Relaxed structures: Ga3B2NP4

Shear strain was applied to Ga3B2NP4 between [0001] and [11-20]. The strain is the decrease of the right angle between them, in hundredths of a radian. Indices refer to the conventional cell of the ordered crystal (R3m). Only the atoms relaxed in the strained cells.

Ga3B2NP4 (R3m), relaxed in r2SCAN (VASP):
{"group": "R3m", "cell": {"a": 3.468, "c": 43.206}, "sites": [["B", "3a", 0, 0, 0.5956], ["B", "3a", 0, 0, 0.8102], ["Ga", "3a", 0, 0, 0.1936], ["Ga", "3a", 0, 0, 0.4069], ["Ga", "3a", 0, 0, 0.9973], ["N", "3a", 0, 0, 0.8461], ["P", "3a", 0, 0, 0.0505], ["P", "3a", 0, 0, 0.2481], ["P", "3a", 0, 0, 0.4607], ["P", "3a", 0, 0, 0.641]]}

Ga3B2NP4 (R3m), relaxed in PBEsol (VASP):
{"group": "R3m", "cell": {"a": 3.451, "c": 43.181}, "sites": [["B", "3a", 0, 0, 0.1898], ["B", "3a", 0, 0, 0.4046], ["Ga", "3a", 0, 0, 0.0027], ["Ga", "3a", 0, 0, 0.5927], ["Ga", "3a", 0, 0, 0.8064], ["N", "3a", 0, 0, 0.1539], ["P", "3a", 0, 0, 0.3593], ["P", "3a", 0, 0, 0.539], ["P", "3a", 0, 0, 0.7519], ["P", "3a", 0, 0, 0.9495]]}

Ga3B2NP4 (R3m), relaxed in LDA (CP2K):
{"group": "R3m", "cell": {"a": 3.432, "c": 42.919}, "sites": [["B", "3a", 0, 0, 0.5954], ["B", "3a", 0, 0, 0.8101], ["Ga", "3a", 0, 0, 0.1936], ["Ga", "3a", 0, 0, 0.4072], ["Ga", "3a", 0, 0, 0.9973], ["N", "3a", 0, 0, 0.846], ["P", "3a", 0, 0, 0.0505], ["P", "3a", 0, 0, 0.2482], ["P", "3a", 0, 0, 0.461], ["P", "3a", 0, 0, 0.6407]]}

Ga3B2NP4 (R3m), +2.25% shear strain between [0001] and [11-20], relaxed in r2SCAN (VASP):
10
Lattice="-0.0194 -1.7344 -3.004 -0.0388 -3.4687 0 -14.3825 1.5716 1.0013" pbc="T T T"
P -12.257 -3.591 -2.006
Ga -6.076 -3.542 -1.996
P -3.72 -3.508 -2.004
Ga -11.242 -1.862 -1.004
P -8.917 -1.815 -0.999
B -3.089 -1.771 -1.003
P -1.129 -1.762 -1.006
B -8.202 -0.074 0.003
N -6.651 -0.08 0.005
Ga -0.117 -0.031 -0.005

Ga3B2NP4 (R3m), +2.25% shear strain between [0001] and [11-20], relaxed in PBEsol (VASP):
10
Lattice="-0.0194 -1.7257 -2.989 -0.0388 -3.4514 0 -14.3741 1.5637 0.9963" pbc="T T T"
P -12.253 -3.567 -1.993
Ga -6.074 -3.527 -1.992
P -3.717 -3.493 -1.993
Ga -11.221 -1.848 -0.996
P -8.901 -1.802 -0.997
B -3.098 -1.766 -0.996
P -1.142 -1.755 -0.997
B -8.197 -0.073 0
N -6.647 -0.08 0
Ga -0.115 -0.035 0

Ga3B2NP4 (R3m), +2.25% shear strain between [0001] and [11-20], relaxed in LDA (CP2K):
10
Lattice="-0.0193 -1.7161 -2.9724 -0.0386 -3.4323 0 -14.2869 1.5551 0.9908" pbc="T T T"
P -12.179 -3.549 -1.981
Ga -6.035 -3.508 -1.981
P -3.694 -3.473 -1.982
Ga -11.155 -1.839 -0.99
P -8.848 -1.793 -0.991
B -3.076 -1.756 -0.991
P -1.134 -1.744 -0.991
B -8.15 -0.073 0
N -6.609 -0.079 0
Ga -0.115 -0.033 -0.001

Ga3B2NP4 (R3m), +4.5% shear strain between [0001] and [11-20], relaxed in r2SCAN (VASP):
10
Lattice="-0.0388 -1.7344 -3.004 -0.0777 -3.4687 0 -14.363 1.4088 1.0013" pbc="T T T"
P -12.298 -3.713 -2.008
Ga -6.115 -3.616 -1.994
P -3.759 -3.546 -2.004
Ga -11.262 -1.988 -1.006
P -8.937 -1.893 -0.999
B -3.108 -1.807 -1.003
P -1.148 -1.792 -1.005
N -6.652 -0.159 0.005
B -8.202 -0.148 0.003
Ga -0.117 -0.066 -0.004

Ga3B2NP4 (R3m), +4.5% shear strain between [0001] and [11-20], relaxed in PBEsol (VASP):
10
Lattice="-0.0388 -1.7257 -2.989 -0.0776 -3.4514 0 -14.3546 1.4018 0.9963" pbc="T T T"
P -12.294 -3.679 -1.989
Ga -6.113 -3.603 -1.992
P -3.757 -3.536 -1.995
Ga -11.239 -1.965 -0.992
P -8.92 -1.878 -0.995
B -3.118 -1.809 -0.999
P -1.162 -1.788 -0.998
N -6.648 -0.159 0
B -8.196 -0.146 0.001
Ga -0.114 -0.072 -0.002

Ga3B2NP4 (R3m), +4.5% shear strain between [0001] and [11-20], relaxed in LDA (CP2K):
10
Lattice="-0.0386 -1.7161 -2.9724 -0.0772 -3.4323 0 -14.2676 1.394 0.9908" pbc="T T T"
P -12.22 -3.661 -1.978
Ga -6.074 -3.583 -1.981
P -3.733 -3.516 -1.985
Ga -11.172 -1.956 -0.987
P -8.867 -1.868 -0.989
B -3.096 -1.797 -0.994
P -1.154 -1.776 -0.993
N -6.609 -0.158 0
B -8.149 -0.145 0.001
Ga -0.114 -0.07 -0.002

Ga3B2NP4 (R3m), +6.75% shear strain between [0001] and [11-20], relaxed in r2SCAN (VASP):
10
Lattice="-0.0583 -1.7344 -3.004 -0.1165 -3.4687 0 -14.3436 1.246 1.0013" pbc="T T T"
P -12.339 -3.832 -2.005
Ga -6.153 -3.694 -1.995
P -3.798 -3.584 -2.004
Ga -11.281 -2.111 -1.001
P -8.956 -1.975 -1
B -3.127 -1.843 -1.003
P -1.168 -1.818 -1.006
B -8.201 -0.224 0.003
N -6.652 -0.242 0.003
Ga -0.116 -0.096 -0.004

Ga3B2NP4 (R3m), +6.75% shear strain between [0001] and [11-20], relaxed in PBEsol (VASP):
10
Lattice="-0.0582 -1.7257 -2.989 -0.1165 -3.4514 0 -14.3352 1.2398 0.9963" pbc="T T T"
P -12.338 -3.793 -1.986
Ga -6.151 -3.677 -1.991
P -3.796 -3.579 -2
Ga -11.257 -2.083 -0.989
P -8.939 -1.95 -0.992
B -3.138 -1.851 -1.004
P -1.182 -1.824 -1.002
B -8.194 -0.214 0.004
N -6.648 -0.237 0.001
Ga -0.112 -0.114 -0.006

Ga3B2NP4 (R3m), +6.75% shear strain between [0001] and [11-20], relaxed in LDA (CP2K):
10
Lattice="-0.0579 -1.7161 -2.9724 -0.1158 -3.4323 0 -14.2483 1.2329 0.9908" pbc="T T T"
P -12.262 -3.775 -1.975
Ga -6.112 -3.659 -1.98
P -3.772 -3.557 -1.988
Ga -11.19 -2.075 -0.983
P -8.885 -1.942 -0.987
B -3.116 -1.838 -0.998
P -1.174 -1.809 -0.996
B -8.148 -0.216 0.003
N -6.609 -0.237 0.001
Ga -0.112 -0.107 -0.006
